Magnetic moments of Fe6BP (C2)

The starting structure is Materials Project mp-1225034.

Method
VASP relaxed the atoms and the lattice in PBE, with PBE PAW potentials (B, P, Fe_pv), a 520 eV cutoff, Gaussian smearing of 0.1 eV and 7×7×7 k-points along the computed cell's own vectors. The spins are collinear and spin–orbit coupling is left out, so no moment has an orbital part. An atom's moment is the part within a sphere round it, so the atoms' moments needn't add up to the cell's. In a test, such moments on V to Ni lay typically 0.2 to 0.4 μB from measured ordered moments. In a test, a search of spin orders like the one below ended with antiparallel spins for three in four known antiferromagnets, and with parallel ones for seven in eight ferromagnets.

Computing times, on virtual CPUs of a shared server
Method | k-points | Work | Runs | Total CPU time
PBE (VASP) | 7×7×7 | 1 cell of 16 atoms, relaxed | 6 | 36 h
A total includes any relaxation, mostly from another method's geometry, and further runs for band edges, spin states, other properties or references, whose cells and meshes can differ.

The PBE formation energy is against the pure elements, each relaxed by the same method, and has no fitted corrections. In a test on known compounds, such values lay typically 0.05 eV per atom from measured enthalpies, and over 0.18 in one case of ten. It doesn't show whether the crystal is stable against other compounds.

Structure
The crystal is monoclinic, C2 (No. 5), with a = 12.370 Å, b = 4.290 Å, c = 8.521 Å, β = 132.2°. These and the sites are of the conventional cell, and the computed one has 16 atoms.

Element | Site | Position | Spin moment in PBE (μB)
B | 4c | 0.0217, 0.5032, 0.3161 | −0.15
P | 4c | 0.2897, 0.4920, 0.2585 | −0.08
Fe | 4c | 0.2040, 0.2657, 0.3993 | 2.17
Fe | 4c | 0.3277, 1/4, 0.0480 | 2.04
Fe | 4c | 0.0223, 0.9968, 0.3788 | 1.81
Fe | 4c | 0.1353, 0.4880, 0.6461 | 1.72
Fe | 4c | 0.0975, 0.7585, 0.1876 | 2.26
Fe | 4c | 0.4199, 0.7458, 0.0284 | 2.25

Results
Property | Method and value
Net spin moment of the 16-atom cell | PBE gives 23.63 μB
Formation energy | PBE gives −0.279 eV/atom
Volume | PBE gives 10.46 Å³ per atom

In PBE the state given has parallel spins, and no gap or one of under 0.1 eV. Its spins started with sizes of 3 μB on Fe. The crystal was first relaxed from a start with parallel spins, and two other patterns of signs were then tried at that geometry. The first state is the one given. The nearest other had antiparallel spins that cancel, and lay 133 meV per atom of Fe above it. An order that wasn't tried may lie lower. The relaxation kept the symmetry of the atoms and their starting spins. Any distortions of under 0.02 Å were then averaged out.